Relaxed structures: Cu2HgGeS3Se

In Cu2HgGeS3Se, one Se atom in 4 was replaced by As, Te or I. All runs used one cell of 32 atoms, in which the atoms and the lattice relaxed.

As substituting for Se in Cu2HgGeS3Se (Cm), 1 in 4, relaxed in r2SCAN:
32
Lattice="7.9038 0 -0.0226 -3.9066 7.8539 5.3362 -3.9066 -7.8539 5.3362" pbc="T T T"
Hg 2.011 0 2.556
Ge 5.899 0 2.55
S 0.19 -3.937 3.986
S 4.153 0 3.983
S 0.19 3.937 3.986
Se 3.782 -3.929 4.064
Se -0.153 0 4.076
Se 3.782 3.929 4.064
Cu -3.889 -6.037 5.318
Cu 0.062 -5.784 5.322
Cu 0.056 -2.093 5.318
Cu -3.882 -1.848 5.346
Cu -3.882 1.848 5.346
Cu 0.056 2.093 5.318
Cu 0.062 5.784 5.322
Cu -3.889 6.037 5.318
S 2.043 -6.074 6.488
S -1.933 -5.689 6.481
S -1.915 -2.152 6.472
S 2.024 -1.751 6.453
S 2.024 1.751 6.453
S -1.915 2.152 6.472
S -1.933 5.689 6.481
S 2.043 6.074 6.488
Ge -1.964 -3.906 7.882
Hg 2.028 -3.874 7.881
Ge 2.043 0 7.936
Ge -1.964 3.906 7.882
Hg 2.028 3.874 7.881
Hg -2.097 0 8.049
S 0.209 0 9.26
As -4.093 0 9.556

As substituting for Se in Cu2HgGeS3Se (Cm), 1 in 4, relaxed in PBEsol:
32
Lattice="7.829 0 -0.0215 -3.8689 7.7767 5.32 -3.8689 -7.7767 5.32" pbc="T T T"
Hg 1.987 0 2.532
Ge 5.841 0 2.547
S 0.163 -3.892 3.99
S 4.087 0 3.985
S 0.163 3.892 3.99
Se 3.76 -3.891 4.073
Se -0.133 0 4.082
Se 3.76 3.891 4.073
Cu -3.844 -5.98 5.3
Cu 0.076 -5.707 5.32
Cu 0.058 -2.069 5.308
Cu -3.848 -1.827 5.328
Cu -3.848 1.827 5.328
Cu 0.058 2.069 5.308
Cu 0.076 5.707 5.32
Cu -3.844 5.98 5.3
S -1.906 -5.649 6.439
S -1.898 -2.108 6.436
S 2.006 -1.748 6.425
S 2.006 1.748 6.425
S -1.898 2.108 6.436
S -1.906 5.649 6.439
S 2.032 -5.996 6.451
S 2.032 5.996 6.451
Ge -1.95 -3.868 7.864
Hg 2.007 -3.84 7.852
Ge 2.03 0 7.927
Hg 2.007 3.84 7.852
Ge -1.95 3.868 7.864
Hg -2.081 0 7.989
S 0.18 0 9.244
As -4.032 0 9.554

Te substituting for Se in Cu2HgGeS3Se (Cm), 1 in 4, relaxed in r2SCAN:
32
Lattice="7.9347 0 0.0081 -3.901 7.9133 5.3424 -3.901 -7.9133 5.3424" pbc="T T T"
Hg 2.019 0 2.591
Ge 5.926 0 2.588
S 0.205 -3.942 4.017
S 4.168 0 4.015
S 0.205 3.942 4.017
Se 3.792 -3.973 4.09
Se -0.162 0 4.084
Se 3.792 3.973 4.09
Cu -3.872 -6.065 5.344
Cu 0.06 -2.082 5.33
Cu 4.023 -1.868 5.334
Cu 4.023 1.868 5.334
Cu 0.06 2.082 5.33
Cu -3.872 6.065 5.344
Cu 0.124 -5.709 5.454
Cu 0.124 5.709 5.454
S -1.916 -5.718 6.525
S -1.938 -2.193 6.46
S 2.017 -1.787 6.466
S 2.017 1.787 6.466
S -1.938 2.193 6.46
S -1.916 5.718 6.525
S 2.093 -6.109 6.557
S 2.093 6.109 6.557
Ge -1.956 -3.935 7.916
Hg -1.828 0 7.857
Ge 1.977 0 7.862
Ge -1.956 3.935 7.916
Hg 2.088 -3.9 7.974
Hg 2.088 3.9 7.974
S 0.263 0 9.34
Te -4.008 0 9.504

Te substituting for Se in Cu2HgGeS3Se (Cm), 1 in 4, relaxed in PBEsol:
32
Lattice="7.8622 0 0.003 -3.8687 7.8531 5.3183 -3.8687 -7.8531 5.3183" pbc="T T T"
Hg 2 0 2.561
Ge 5.866 0 2.574
S 0.175 -3.911 4.016
S 4.104 0 4.011
S 0.175 3.911 4.016
Se 3.773 -3.941 4.092
Se -0.143 0 4.081
Se 3.773 3.941 4.092
Cu -3.833 -6.016 5.318
Cu 0.056 -2.065 5.303
Cu 3.985 -1.853 5.304
Cu 3.985 1.853 5.304
Cu 0.056 2.065 5.303
Cu -3.833 6.016 5.318
Cu 0.121 -5.659 5.429
Cu 0.121 5.659 5.429
S -1.923 -2.154 6.414
S 1.999 -1.792 6.417
S 1.999 1.792 6.417
S -1.923 2.154 6.414
S 2.076 -6.042 6.503
S -1.898 -5.692 6.477
S -1.898 5.692 6.477
S 2.076 6.042 6.503
Hg -1.816 0 7.81
Ge 1.949 0 7.827
Ge -1.947 -3.904 7.884
Hg 2.059 -3.873 7.916
Ge -1.947 3.904 7.884
Hg 2.059 3.873 7.916
S 0.233 0 9.317
Te -3.966 0 9.482

Te substituting for Se in Cu2HgGeS3Se (Cm), 1 in 4, relaxed in HSE06:
32
Lattice="7.9608 0 0.0045 -3.9163 7.9119 5.3975 -3.9163 -7.9119 5.3975" pbc="T T T"
S 6.012 -1.794 1.252
S 6.012 1.794 1.252
Hg 2.024 0 2.624
Ge 5.952 0 2.615
S 0.207 -3.946 4.012
S 4.19 0 4.013
S 0.207 3.946 4.012
Se 3.804 -3.971 4.099
Se -0.164 0 4.099
Se 3.804 3.971 4.099
Cu -3.892 -6.061 5.392
Cu 0.056 -2.087 5.377
Cu 4.035 -1.87 5.385
Cu 4.035 1.87 5.385
Cu 0.056 2.087 5.377
Cu -3.892 6.061 5.392
Cu 0.112 -5.708 5.502
Cu 0.112 5.708 5.502
S -1.923 -5.718 6.626
S -1.94 -2.196 6.569
S 2.025 -1.783 6.568
S 2.025 1.783 6.568
S -1.94 2.196 6.569
S -1.923 5.718 6.626
Ge 1.983 0 7.944
Ge -1.96 -3.938 8
Hg 2.085 -3.911 8.045
Hg -1.851 0 7.954
Ge -1.96 3.938 8
Hg 2.085 3.911 8.045
S 0.262 0 9.387
Te -4.037 0 9.584

I substituting for Se in Cu2HgGeS3Se (Cm), 1 in 4, relaxed in r2SCAN:
32
Lattice="7.9552 0 0.004 -3.9139 7.9541 5.3758 -3.9139 -7.9541 5.3758" pbc="T T T"
S 6.021 -1.814 1.245
S 6.021 1.814 1.245
Hg 2.007 0 2.625
Ge 5.928 0 2.619
S 0.165 -3.997 4.026
S 0.165 3.997 4.026
Se 3.807 -4.01 4.134
Se -0.175 0 4.123
S 4.166 0 4.051
Se 3.807 4.01 4.134
Cu 0.038 -2.127 5.333
Cu 4.034 -1.892 5.328
Cu 4.034 1.892 5.328
Cu 0.038 2.127 5.333
Cu -3.883 -6.084 5.406
Cu -3.883 6.084 5.406
Cu 0.145 -5.63 5.606
Cu 0.145 5.63 5.606
S 2.025 -1.854 6.432
S 2.025 1.854 6.432
S -1.963 -2.201 6.506
S -1.963 2.201 6.506
S -1.918 -5.74 6.588
S -1.918 5.74 6.588
Hg -1.561 0 7.729
Ge 1.859 0 7.812
Ge -1.969 -3.951 7.998
Hg 2.04 -3.907 7.97
Hg 2.04 3.907 7.97
Ge -1.969 3.951 7.998
I -3.971 0 9.512
S 0.231 0 9.517

I substituting for Se in Cu2HgGeS3Se (Cm), 1 in 4, relaxed in PBEsol:
32
Lattice="7.8744 0 0.0002 -3.8767 7.8761 5.3589 -3.8767 -7.8761 5.3589" pbc="T T T"
Hg 1.989 0 2.608
Ge 5.865 0 2.607
S 0.139 -3.955 4.028
S 0.139 3.955 4.028
Se 3.789 -3.966 4.141
Se -0.154 0 4.127
S 4.101 0 4.054
Se 3.789 3.966 4.141
Cu 0.039 -2.105 5.32
Cu 4.002 -1.87 5.313
Cu 4.002 1.87 5.313
Cu 0.039 2.105 5.32
Cu -3.842 -6.017 5.393
Cu -3.842 6.017 5.393
Cu 0.132 -5.597 5.562
Cu 0.132 5.597 5.562
S 2.013 -1.858 6.398
S 2.013 1.858 6.398
S -1.937 -2.159 6.471
S -1.937 2.159 6.471
S 2.081 -6.061 6.57
S -1.9 -5.71 6.55
S -1.9 5.71 6.55
S 2.081 6.061 6.57
Hg -1.566 0 7.731
Ge 1.811 0 7.777
Hg 2.017 -3.88 7.936
Hg 2.017 3.88 7.936
Ge -1.951 -3.915 7.974
Ge -1.951 3.915 7.974
I -3.949 0 9.483
S 0.209 0 9.508
